Computed properties of Ba3Al2Pb2 (Immm)

This crystal was derived from Ba3Al2Sn2 (Immm) by replacing Sn by Pb.

Method
r2SCAN: meta-GGA DFT (VASP), gave the structure
PBEsol: plane-wave DFT (Quantum ESPRESSO), relaxed for itself
PET-MAD-S 1.6: machine-learned potential, relaxed for itself

Computing times, on virtual CPUs of a shared AMD EPYC server
Method | k-points | One run
r2SCAN (VASP) | 9×9×9 | not given
r2SCAN (GPAW) | 9×9×9 | 57 min on 8 CPUs
PBEsol (Quantum ESPRESSO) | 9×9×9 | not given
MS2 (VASP) | 9×9×9 | not given
PET-MAD-S 1.6 | n/a | under 1 s on 1 CPU
One run is the wall time to compute the 7-atom cell from scratch, at fixed geometry with those k-points, plus any analysis of its bands, orbitals and charges, which differs between methods.

The density of states is a broadened average over interpolated bands, and can be 20% or more from the value at the Fermi level itself.

Properties
Property | Method and value
Formation energy (eV/atom) | r2SCAN gives −0.592, PBEsol gives −0.447, PET-MAD-S 1.6 gives −0.596
Volume per atom (Å³) | r2SCAN gives 36.91, PBEsol gives 35.63, PET-MAD-S 1.6 gives 36.93
Bulk modulus (GPa) | PET-MAD-S 1.6 gives 30
Density of states at E_F (states/eV per atom) | r2SCAN gives 0.33, PBEsol gives 0.39
Shear modulus (GPa) | PET-MAD-S 1.6 gives 20
Debye temperature from elasticity (K) | PET-MAD-S 1.6 gives 186
Highest phonon at Γ (cm⁻¹) | PET-MAD-S 1.6 gives 353

It has no band gap in r2SCAN.

Stability
At 0 K, local-orbital vdW-DF-C09 in the program SIESTA finds no imaginary vibration at the zone centre.

Structure
Orthorhombic, Immm (No. 71), with a = 4.678 Å, b = 5.302 Å, c = 20.834 Å
Al 4j (0, 1/2, 0.0610)
Pb 4i (0, 0, 0.3624)
Ba 2b (1/2, 0, 0), 4i (0, 0, 0.1808)